Relaxed structures: La

In pure La, one La atom in 27 was replaced by Li, Y or Cd. All runs used one cell of 27 atoms, in which the atoms and the lattice relaxed.

La (Fm-3m), relaxed in r2SCAN:
{"group": "Fm-3m", "cell": {"a": 5.275}, "sites": [["La", "4a", 0, 0, 0]]}

La (Fm-3m), relaxed in PBEsol:
{"group": "Fm-3m", "cell": {"a": 5.096}, "sites": [["La", "4a", 0, 0, 0]]}

Li substituting for La in La (Fm-3m), 1 in 27, relaxed in r2SCAN (doubtful: the cells may differ in a second way, such as a distortion that only some of them made, so their differences needn't come from the stated change):
{"group": "Fm-3m", "cell": {"a": 15.773}, "sites": [["La", "24e", 0, 0, 0.3251], ["La", "32f", 0.1634, 0.1634, 0.3366], ["La", "48h", 0, 0.1686, 0.1686], ["Li", "4a", 0, 0, 0]]}

Li substituting for La in La (Fm-3m), 1 in 27, relaxed in PBEsol:
{"group": "Fm-3m", "cell": {"a": 15.273}, "sites": [["La", "24e", 0, 0, 0.3302], ["La", "32f", 0.1657, 0.1657, 0.3343], ["La", "48h", 0, 0.167, 0.167], ["Li", "4a", 0, 0, 0]]}

Y substituting for La in La (Fm-3m), 1 in 27, relaxed in r2SCAN (doubtful: the cells may differ in a second way, such as a distortion that only some of them made, so their differences needn't come from the stated change):
{"group": "Fm-3m", "cell": {"a": 15.839}, "sites": [["La", "24e", 0, 0, 0.3227], ["La", "32f", 0.1624, 0.1624, 0.3376], ["La", "48h", 0, 0.1692, 0.1692], ["Y", "4a", 0, 0, 0]]}

Y substituting for La in La (Fm-3m), 1 in 27, relaxed in PBEsol:
{"group": "Fm-3m", "cell": {"a": 15.306}, "sites": [["La", "24e", 0, 0, 0.332], ["La", "32f", 0.166, 0.166, 0.334], ["La", "48h", 0, 0.1668, 0.1668], ["Y", "4a", 0, 0, 0]]}

Cd substituting for La in La (Fm-3m), 1 in 27, relaxed in r2SCAN:
{"group": "Fm-3m", "cell": {"a": 15.729}, "sites": [["Cd", "4a", 0, 0, 0], ["La", "24e", 0, 0, 0.3327], ["La", "32f", 0.1661, 0.1661, 0.3339], ["La", "48h", 0, 0.1634, 0.1634]]}

Cd substituting for La in La (Fm-3m), 1 in 27, relaxed in PBEsol:
{"group": "Fm-3m", "cell": {"a": 15.253}, "sites": [["Cd", "4a", 0, 0, 0], ["La", "24e", 0, 0, 0.3318], ["La", "32f", 0.1663, 0.1663, 0.3337], ["La", "48h", 0, 0.1635, 0.1635]]}
